Trigonal CsInSnF6 from first principles

CsInSnF6 was modelled from CsTlSnF6 (P312) by replacing Tl by In.

We optimised the atoms and lattice with plane-wave HSE06 in VASP, keeping the symmetry. We then ran r2SCAN+D3(BJ) (GPAW) on the result. For comparison we relaxed it with r2SCAN (VASP) and the machine-learned potential SevenNet-l3i5.

Computing times, on virtual CPUs of a shared Intel Xeon server
Method | k-points | One run
HSE06 (VASP) | 3×3×3 | not given
r2SCAN (VASP) | 4×4×4 | not given
r2SCAN+D3(BJ) (GPAW) | 4×4×4 | 4.9 min on 2 CPUs
TASK (VASP) | 4×4×4 | not given
PBEsol0 (VASP) | 2×2×2 | not given
HSE06+BSE (VASP) | 4×4×4 | not given
SevenNet-l3i5 | n/a | under 1 s on 1 CPU
One run is the wall time to compute the 9-atom cell from scratch, at fixed geometry with those k-points, plus any analysis of its bands, orbitals and charges, which differs between methods. Semilocal runs correct the energies, forces and stresses of HSE06 (VASP) for a coarse k-mesh, and a single run's time leaves them out. The time of a method with +BSE in its name includes its semilocal bands and screening, but not the run whose gap it borrows.

A machine-learned potential finds that this structure, once disturbed, distorts and gains at least 5 meV per atom. The HSE06 k-mesh is coarse, which can put its gap about 0.05 eV off.

Property | Method and value
Band gap (eV) | HSE06 gives 4.71, r2SCAN gives 3.91, r2SCAN+D3(BJ) gives 3.99
Formation energy (eV/atom) | HSE06 gives −2.541, r2SCAN gives −2.645, SevenNet-l3i5 gives −2.497
Volume per atom (Å³) | HSE06 gives 23.92, r2SCAN gives 22.92, SevenNet-l3i5 gives 24.01

In HSE06 the gap is indirect. Local-orbital PBEsol+D3(BJ) in the program SIESTA disagrees on the volume per atom, giving 20.25 Å³. Excitons were added by the Bethe-Salpeter equation (HSE06+BSE, in VASP), on PBEsol bands moved rigidly to the gap of HSE06. In tests, such excitons' binding energies lay up to 35% above those of published calculations. The ions are held still. In a polar crystal their screening weakens the real binding, at times severalfold if it is well under 1 eV. The equation's k-mesh and limited bands can put its refractive index 5% off, or 10% near the absorption edge. HSE06's gap is often 1 to 3 eV too narrow in a wide-gap crystal, and about 1 eV in a thin film, which puts the excitons too low by as much, and an index up to 15% too high. In HSE06+BSE, the lowest direct exciton's binding energy is 1.76 eV, the lowest bright exciton's energy is 3.04 eV and the mean refractive index at 589 nm is 1.81. The binding energy counts from the smallest direct gap, and that exciton is bright.

At 0 K, SevenNet-l3i5 finds it unstable against strain.

{"space_group": "P312 (No. 149)", "abc_angstrom": [6.568, 6.568, 5.761], "angles": [90, 90, 120], "sites": [["F", "6l", 0.663, 0.0817, 0.3064], ["Sn", "1f", 0.6667, 0.3333, 0.5], ["Cs", "1a", 0, 0, 0], ["In", "1d", 0.3333, 0.6667, 0.5]]}

Cs has 6 F at 3.08 Å; In has 6 F at 2.73 Å; Sn has 6 F at 1.98 Å.